Relaxed structures: Cu3Si

The crystal structure of Cu3Si was changed from I4/mmm to Pm-3m or P63/mmc. The composition was held, and the atoms and the lattice relaxed within each structure's symmetry.

Cu3Si (I4/mmm), relaxed in vdW-DF-cx (Quantum ESPRESSO):
{"group": "I4/mmm", "cell": {"a": 3.591, "c": 7.152}, "sites": [["Cu", "2a", 0, 0, 0], ["Cu", "4d", 0, 0.5, 0.25], ["Si", "2b", 0, 0, 0.5]]}

Cu3Si (I4/mmm), relaxed in MS-B86bl (VASP):
{"group": "I4/mmm", "cell": {"a": 3.589, "c": 7.181}, "sites": [["Cu", "2a", 0, 0, 0], ["Cu", "4d", 0, 0.5, 0.25], ["Si", "2b", 0, 0, 0.5]]}

Cu3Si (I4/mmm), relaxed in r2SCAN+rVV10 (VASP):
{"group": "I4/mmm", "cell": {"a": 3.597, "c": 7.126}, "sites": [["Cu", "2a", 0, 0, 0], ["Cu", "4d", 0, 0.5, 0.25], ["Si", "2b", 0, 0, 0.5]]}

Cu3Si (I4/mmm), relaxed in HSE06 (our DFT code):
{"group": "I4/mmm", "cell": {"a": 3.658, "c": 7.16}, "sites": [["Cu", "2a", 0, 0, 0], ["Cu", "4d", 0, 0.5, 0.25], ["Si", "2b", 0, 0, 0.5]]}

Cu3Si (I4/mmm), relaxed in HSE12 (our DFT code):
{"group": "I4/mmm", "cell": {"a": 3.662, "c": 7.137}, "sites": [["Cu", "2a", 0, 0, 0], ["Cu", "4d", 0, 0.5, 0.25], ["Si", "2b", 0, 0, 0.5]]}

Cu3Si (I4/mmm), relaxed in WC (SIESTA):
{"group": "I4/mmm", "cell": {"a": 3.598, "c": 7.127}, "sites": [["Cu", "2a", 0, 0, 0], ["Cu", "4d", 0, 0.5, 0.25], ["Si", "2b", 0, 0, 0.5]]}

Cu3Si (Pm-3m), relaxed in WC (SIESTA):
{"group": "Pm-3m", "cell": {"a": 3.593}, "sites": [["Cu", "3c", 0, 0.5, 0.5], ["Si", "1a", 0, 0, 0]]}

Cu3Si (P63/mmc), relaxed in vdW-DF-cx (Quantum ESPRESSO):
{"group": "P6_3/mmc", "cell": {"a": 5.115, "c": 4.086}, "sites": [["Cu", "6h", 0.1674, 0.3347, 0.75], ["Si", "2c", "1/3", "2/3", 0.25]]}

Cu3Si (P63/mmc), relaxed in MS-B86bl (VASP):
{"group": "P6_3/mmc", "cell": {"a": 5.113, "c": 4.105}, "sites": [["Cu", "6h", 0.1675, 0.3349, 0.75], ["Si", "2c", "1/3", "2/3", 0.25]]}

Cu3Si (P63/mmc), relaxed in r2SCAN+rVV10 (VASP):
{"group": "P6_3/mmc", "cell": {"a": 5.117, "c": 4.081}, "sites": [["Cu", "6h", 0.1677, 0.3354, 0.75], ["Si", "2c", "1/3", "2/3", 0.25]]}

Cu3Si (P63/mmc), relaxed in HSE12 (our DFT code):
{"group": "P6_3/mmc", "cell": {"a": 5.197, "c": 4.115}, "sites": [["Cu", "6h", 0.1684, 0.3367, 0.75], ["Si", "2c", "1/3", "2/3", 0.25]]}

Cu3Si (P63/mmc), relaxed in WC (SIESTA):
{"group": "P6_3/mmc", "cell": {"a": 5.114, "c": 4.095}, "sites": [["Cu", "6h", 0.1667, 0.3334, 0.75], ["Si", "2c", "1/3", "2/3", 0.25]]}
